Relaxed structures: SrMg2PtPb

In SrMg2PtPb, every Mg atom was replaced by Li, Al or Cd. Each began in the structure of SrMg2PtPb, and the atoms and the lattice relaxed within its symmetry.

SrMg2PtPb (I4mm), relaxed in PBEsol (doubtful: two programs disagree under PBEsol):
{"group": "I4mm", "cell": {"a": 4.421, "c": 12.671}, "sites": [["Mg", "4b", 0, 0.5, 0.2323], ["Pb", "2a", 0, 0, 0.3939], ["Pt", "2a", 0, 0, 0.6129], ["Sr", "2a", 0, 0, 0.0089]]}

SrMg2PtPb (I4mm), relaxed in r2SCAN+SOC:
{"group": "I4mm", "cell": {"a": 4.506, "c": 12.357}, "sites": [["Mg", "4b", 0, 0.5, 0.2337], ["Pb", "2a", 0, 0, 0.3931], ["Pt", "2a", 0, 0, 0.6171], ["Sr", "2a", 0, 0, 0.0028]]}

SrMg2PtPb (I4mm), relaxed in HSE06:
{"group": "I4mm", "cell": {"a": 4.573, "c": 12.185}, "sites": [["Mg", "4b", 0, 0.5, 0.2342], ["Pb", "2a", 0, 0, 0.3932], ["Pt", "2a", 0, 0, 0.6183], ["Sr", "2a", 0, 0, 0.0005]]}

SrLi2PtPb (I4mm), unstable to distortion according to a learned potential, relaxed in PBEsol (doubtful: two programs disagree under PBEsol):
{"group": "I4mm", "cell": {"a": 4.097, "c": 13.382}, "sites": [["Li", "4b", 0, 0.5, 0.2324], ["Pb", "2a", 0, 0, 0.3865], ["Pt", "2a", 0, 0, 0.6004], ["Sr", "2a", 0, 0, 0.0284]]}

SrLi2PtPb (I4mm), unstable to distortion according to a learned potential, relaxed in r2SCAN+SOC:
{"group": "I4mm", "cell": {"a": 4.16, "c": 13.309}, "sites": [["Li", "4b", 0, 0.5, 0.2333], ["Pb", "2a", 0, 0, 0.386], ["Pt", "2a", 0, 0, 0.6008], ["Sr", "2a", 0, 0, 0.0268]]}

SrLi2PtPb (I4mm), unstable to distortion according to a learned potential, relaxed in HSE06:
{"group": "I4mm", "cell": {"a": 4.118, "c": 13.692}, "sites": [["Li", "4b", 0, 0.5, 0.2323], ["Pb", "2a", 0, 0, 0.3869], ["Pt", "2a", 0, 0, 0.6], ["Sr", "2a", 0, 0, 0.0287]]}

SrAl2PtPb (I4mm), relaxed in PBEsol (doubtful: two programs disagree under PBEsol):
{"group": "I4mm", "cell": {"a": 4.403, "c": 11.646}, "sites": [["Al", "4b", 0, 0.5, 0.2294], ["Pb", "2a", 0, 0, 0.3926], ["Pt", "2a", 0, 0, 0.6325], ["Sr", "2a", 0, 0, 0.9965]]}

SrAl2PtPb (I4mm), relaxed in r2SCAN+SOC:
{"group": "I4mm", "cell": {"a": 4.41, "c": 11.736}, "sites": [["Al", "4b", 0, 0.5, 0.2703], ["Pb", "2a", 0, 0, 0.608], ["Pt", "2a", 0, 0, 0.3665], ["Sr", "2a", 0, 0, 0.0046]]}

SrAl2PtPb (I4mm), relaxed in HSE06:
{"group": "I4mm", "cell": {"a": 4.384, "c": 11.869}, "sites": [["Al", "4b", 0, 0.5, 0.2308], ["Pb", "2a", 0, 0, 0.3906], ["Pt", "2a", 0, 0, 0.6315], ["Sr", "2a", 0, 0, 0.9966]]}

SrCd2PtPb (I4mm), relaxed in PBEsol:
{"group": "I4mm", "cell": {"a": 4.397, "c": 12.949}, "sites": [["Cd", "4b", 0, 0.5, 0.2332], ["Pb", "2a", 0, 0, 0.3928], ["Pt", "2a", 0, 0, 0.6025], ["Sr", "2a", 0, 0, 0.0187]]}

SrCd2PtPb (I4mm), relaxed in r2SCAN+SOC:
{"group": "I4mm", "cell": {"a": 4.51, "c": 12.655}, "sites": [["Cd", "4b", 0, 0.5, 0.2664], ["Pb", "2a", 0, 0, 0.6066], ["Pt", "2a", 0, 0, 0.3929], ["Sr", "2a", 0, 0, 0.9875]]}

SrCd2PtPb (I4mm), relaxed in HSE06:
{"group": "I4mm", "cell": {"a": 4.555, "c": 12.598}, "sites": [["Cd", "4b", 0, 0.5, 0.2344], ["Pb", "2a", 0, 0, 0.3929], ["Pt", "2a", 0, 0, 0.607], ["Sr", "2a", 0, 0, 0.0117]]}

SrCd2PtPb (I4mm), held on the lattice of SrMg2PtPb, relaxed in r2SCAN (doubtful: two programs disagree under PBEsol):
{"group": "I4mm", "cell": {"a": 4.553, "c": 12.194}, "sites": [["Cd", "4b", 0, 0.5, 0.2351], ["Pb", "2a", 0, 0, 0.3915], ["Pt", "2a", 0, 0, 0.6099], ["Sr", "2a", 0, 0, 0.0088]]}

SrCd2PtPb (I4mm), held on the lattice of SrMg2PtPb, relaxed in PBEsol (doubtful: two programs disagree under PBEsol):
{"group": "I4mm", "cell": {"a": 4.421, "c": 12.669}, "sites": [["Cd", "4b", 0, 0.5, 0.2339], ["Pb", "2a", 0, 0, 0.3922], ["Pt", "2a", 0, 0, 0.6041], ["Sr", "2a", 0, 0, 0.0161]]}

SrCd2PtPb (I4mm), held on the lattice of SrMg2PtPb, relaxed in r2SCAN+SOC:
{"group": "I4mm", "cell": {"a": 4.505, "c": 12.362}, "sites": [["Cd", "4b", 0, 0.5, 0.2347], ["Pb", "2a", 0, 0, 0.3926], ["Pt", "2a", 0, 0, 0.6085], ["Sr", "2a", 0, 0, 0.0098]]}

SrCd2PtPb (I4mm), held on the lattice of SrMg2PtPb, relaxed in HSE06:
{"group": "I4mm", "cell": {"a": 4.568, "c": 12.208}, "sites": [["Cd", "4b", 0, 0.5, 0.2353], ["Pb", "2a", 0, 0, 0.3918], ["Pt", "2a", 0, 0, 0.6096], ["Sr", "2a", 0, 0, 0.0082]]}
